Relaxed structures: LaOCl

In LaOCl, one O atom in 8 was replaced by N, F or As. All runs used one cell of 24 atoms, in which the atoms and the lattice relaxed.

N substituting for O in LaOCl (P4/nmm), 1 in 8, spin-polarized, relaxed in PBE (VASP):
{"group": "I-4m2", "cell": {"a": 8.33, "c": 13.843}, "sites": [["Cl", "8i", 0, 0.2489, 0.1836], ["Cl", "8i", 0, 0.2495, 0.6856], ["La", "8i", 0, 0.2476, 0.4124], ["La", "8i", 0, 0.2554, 0.9146], ["N", "2a", 0, 0, 0], ["O", "2b", 0, 0, 0.5], ["O", "4f", 0, 0.5, 0.0011], ["O", "8g", 0.2469, 0.2469, 0.5]]}

F substituting for O in LaOCl (P4/nmm), 1 in 8, relaxed in PBE (VASP):
{"group": "I-4m2", "cell": {"a": 8.228, "c": 14.033}, "sites": [["Cl", "8i", 0, 0.2463, 0.1835], ["Cl", "8i", 0, 0.2508, 0.6838], ["F", "2a", 0, 0, 0], ["La", "8i", 0, 0.2502, 0.4121], ["La", "8i", 0, 0.2612, 0.9072], ["O", "2b", 0, 0, 0.5], ["O", "4f", 0, 0.5, 0.5022], ["O", "8g", 0.2465, 0.2465, 0]]}

As substituting for O in LaOCl (P4/nmm), 1 in 8, spin-polarized, relaxed in PBE (VASP):
{"group": "I-4m2", "cell": {"a": 8.634, "c": 13.71}, "sites": [["As", "2a", 0, 0, 0], ["Cl", "8i", 0, 0.2451, 0.1899], ["Cl", "8i", 0, 0.256, 0.6853], ["La", "8i", 0, 0.2438, 0.4142], ["La", "8i", 0, 0.2817, 0.908], ["O", "2b", 0, 0, 0.5], ["O", "4f", 0, 0.5, 0.003], ["O", "8g", 0.2386, 0.2386, 0.5]]}
